Relaxed structures: Al4SbAs3

In Al4SbAs3, one As atom in 12 was replaced by Si, Se or Te. All runs used one cell of 32 atoms, in which the atoms and the lattice relaxed.

Si substituting for As in Al4SbAs3 (P-43m), 1 in 12, relaxed in PBEsol (VASP):
{"group": "I-42m", "cell": {"a": 11.606, "c": 11.612}, "sites": [["Al", "8i", 0.1175, 0.1175, 0.1291], ["Al", "8i", 0.1204, 0.1204, 0.6302], ["Al", "16j", 0.1197, 0.3791, 0.8706], ["As", "2b", 0, 0, 0.5], ["As", "4c", 0, 0.5, 0], ["As", "16j", 0.0007, 0.2505, 0.2507], ["Sb", "8i", 0.2493, 0.2493, 0.0009], ["Si", "2a", 0, 0, 0]]}

Se substituting for As in Al4SbAs3 (P-43m), 1 in 12, relaxed in PBEsol (VASP):
{"group": "I-42m", "cell": {"a": 11.582, "c": 11.658}, "sites": [["Al", "8i", 0.1201, 0.1201, 0.6293], ["Al", "8i", 0.1227, 0.1227, 0.1368], ["Al", "16j", 0.1188, 0.381, 0.8694], ["As", "2b", 0, 0, 0.5], ["As", "4c", 0, 0.5, 0], ["As", "16j", 0.0014, 0.2504, 0.7489], ["Sb", "8i", 0.2488, 0.2488, 0.9987], ["Se", "2a", 0, 0, 0]]}

Te substituting for As in Al4SbAs3 (P-43m), 1 in 12, spin-polarized, relaxed in PBEsol (VASP):
{"group": "I-42m", "cell": {"a": 11.636, "c": 11.703}, "sites": [["Al", "8i", 0.1187, 0.1187, 0.6293], ["Al", "8i", 0.13, 0.13, 0.1432], ["Al", "16j", 0.1178, 0.3812, 0.8705], ["As", "2b", 0, 0, 0.5], ["As", "4c", 0, 0.5, 0], ["As", "16j", 0.0017, 0.2523, 0.747], ["Sb", "8i", 0.2488, 0.2488, 0.4984], ["Te", "2a", 0, 0, 0]]}
